Relaxed structures: HfSnS4

In HfSnS4, every Hf atom was replaced by Ti, Zr or Mo. Each began in the structure of HfSnS4, and the atoms and the lattice relaxed within its symmetry.

HfSnS4 (I-4), relaxed in r2SCAN (our DFT code):
{"group": "I-4", "cell": {"a": 5.835, "c": 10.376}, "sites": [["Hf", "2c", 0, 0.5, 0.25], ["S", "8g", 0.2399, 0.7526, 0.1274], ["Sn", "2a", 0, 0, 0]]}

HfSnS4 (I-4), relaxed in PBEsol (our DFT code):
{"group": "I-4", "cell": {"a": 5.673, "c": 10.382}, "sites": [["Hf", "2c", 0, 0.5, 0.25], ["S", "8g", 0.247, 0.7477, 0.6282], ["Sn", "2a", 0, 0, 0]]}

HfSnS4 (I-4), relaxed in LDA (GPAW) (doubtful: it relaxed to a cell whose proportions differ from the given one's by over 8%):
{"group": "I-4", "cell": {"a": 5.354, "c": 10.603}, "sites": [["Hf", "2c", 0, 0.5, 0.25], ["S", "8g", 0.2271, 0.7486, 0.6275], ["Sn", "2a", 0, 0, 0]]}

TiSnS4 (I-4), relaxed in r2SCAN (our DFT code):
{"group": "I-4", "cell": {"a": 5.654, "c": 10.151}, "sites": [["S", "8g", 0.2391, 0.2577, 0.3692], ["Sn", "2a", 0, 0, 0], ["Ti", "2c", 0, 0.5, 0.25]]}

TiSnS4 (I-4), relaxed in PBEsol (our DFT code):
{"group": "I-4", "cell": {"a": 5.487, "c": 10.137}, "sites": [["S", "8g", 0.238, 0.2436, 0.3681], ["Sn", "2a", 0, 0, 0], ["Ti", "2c", 0, 0.5, 0.25]]}

TiSnS4 (I-4), relaxed in LDA (GPAW):
{"group": "I-4", "cell": {"a": 5.254, "c": 10.186}, "sites": [["S", "8g", 0.2278, 0.7633, 0.6314], ["Sn", "2a", 0, 0, 0], ["Ti", "2c", 0, 0.5, 0.25]]}

ZrSnS4 (I-4), relaxed in r2SCAN (our DFT code):
{"group": "I-4", "cell": {"a": 5.851, "c": 10.447}, "sites": [["S", "8g", 0.2408, 0.7557, 0.1269], ["Sn", "2a", 0, 0, 0], ["Zr", "2c", 0, 0.5, 0.25]]}

ZrSnS4 (I-4), relaxed in PBEsol (our DFT code):
{"group": "I-4", "cell": {"a": 5.666, "c": 10.472}, "sites": [["S", "8g", 0.2447, 0.255, 0.8721], ["Sn", "2a", 0, 0, 0], ["Zr", "2c", 0, 0.5, 0.25]]}

MoSnS4 (I-4), unstable to distortion according to a learned potential, relaxed in r2SCAN (our DFT code):
{"group": "I-4", "cell": {"a": 5.658, "c": 10.876}, "sites": [["Mo", "2c", 0, 0.5, 0.25], ["S", "8g", 0.2015, 0.2517, 0.3665], ["Sn", "2a", 0, 0, 0]]}

MoSnS4 (I-4), unstable to distortion according to a learned potential, relaxed in PBEsol (our DFT code):
{"group": "I-4", "cell": {"a": 5.511, "c": 10.773}, "sites": [["Mo", "2c", 0, 0.5, 0.25], ["S", "8g", 0.1946, 0.2374, 0.3674], ["Sn", "2a", 0, 0, 0]]}

MoSnS4 (I-4), held on the lattice of HfSnS4, relaxed in r2SCAN (our DFT code):
{"group": "I-4", "cell": {"a": 5.835, "c": 10.376}, "sites": [["Mo", "2c", 0, 0.5, 0.25], ["S", "8g", 0.1975, 0.258, 0.37], ["Sn", "2a", 0, 0, 0]]}

MoSnS4 (I-4), held on the lattice of HfSnS4, relaxed in PBEsol (our DFT code):
{"group": "I-4", "cell": {"a": 5.673, "c": 10.382}, "sites": [["Mo", "2c", 0, 0.5, 0.25], ["S", "8g", 0.1908, 0.244, 0.3702], ["Sn", "2a", 0, 0, 0]]}
